Relaxed structures: Pt3Zn3Ge2

Biaxial strain was applied to Pt3Zn3Ge2 in the (001) plane. Positive strain is tensile. Indices refer to the conventional cell of the ordered crystal (Pm). The atoms and the rest of the lattice relaxed, so that the only stress is the imposed one.

Pt3Zn3Ge2 (Pm), -0.8% biaxial strain in the (001) plane, relaxed in PBEsol:
{"group": "Pm", "cell": {"a": 5.401, "b": 3.938, "c": 5.854, "beta": 90.58}, "sites": [["Ge", "1a", 0.425, 0, 0.9735], ["Ge", "1b", 0.5987, 0.5, 0.4757], ["Pt", "1a", 0.2772, 0, 0.5551], ["Pt", "1a", 0.7717, 0, 0.6908], ["Pt", "1b", 0.7241, 0.5, 0.0589], ["Zn", "1a", 0.9173, 0, 0.2658], ["Zn", "1b", 0.0761, 0.5, 0.7617], ["Zn", "1b", 0.2099, 0.5, 0.2184]]}

Pt3Zn3Ge2 (Pm), -1.6% biaxial strain in the (001) plane, relaxed in PBEsol:
{"group": "Pm", "cell": {"a": 5.358, "b": 3.906, "c": 5.933, "beta": 90.36}, "sites": [["Ge", "1a", 0.4234, 0, 0.9684], ["Ge", "1b", 0.5981, 0.5, 0.4737], ["Pt", "1a", 0.2767, 0, 0.5553], ["Pt", "1a", 0.7719, 0, 0.6899], ["Pt", "1b", 0.7234, 0.5, 0.0607], ["Zn", "1a", 0.9171, 0, 0.2692], ["Zn", "1b", 0.0773, 0.5, 0.7666], ["Zn", "1b", 0.212, 0.5, 0.2162]]}

Pt3Zn3Ge2 (Pm), -2.4% biaxial strain in the (001) plane, relaxed in PBEsol:
{"group": "Pm", "cell": {"a": 5.314, "b": 3.874, "c": 6.01, "beta": 90.13}, "sites": [["Ge", "1a", 0.4217, 0, 0.9637], ["Ge", "1b", 0.5979, 0.5, 0.4716], ["Pt", "1a", 0.2762, 0, 0.5551], ["Pt", "1a", 0.772, 0, 0.6888], ["Pt", "1b", 0.7225, 0.5, 0.0623], ["Zn", "1a", 0.917, 0, 0.2719], ["Zn", "1b", 0.0787, 0.5, 0.7718], ["Zn", "1b", 0.214, 0.5, 0.2147]]}

Pt3Zn3Ge2 (Pm), -2.4% biaxial strain in the (001) plane, other dimensions held, relaxed in PBEsol:
{"group": "Pm", "cell": {"a": 5.314, "b": 3.874, "c": 5.774, "beta": 90.81}, "sites": [["Ge", "1a", 0.4148, 0, 0.9742], ["Ge", "1b", 0.6033, 0.5, 0.4751], ["Pt", "1a", 0.2802, 0, 0.5489], ["Pt", "1a", 0.7751, 0, 0.6952], ["Pt", "1b", 0.7198, 0.5, 0.0548], ["Zn", "1a", 0.9129, 0, 0.265], ["Zn", "1b", 0.0856, 0.5, 0.7673], ["Zn", "1b", 0.2083, 0.5, 0.2196]]}
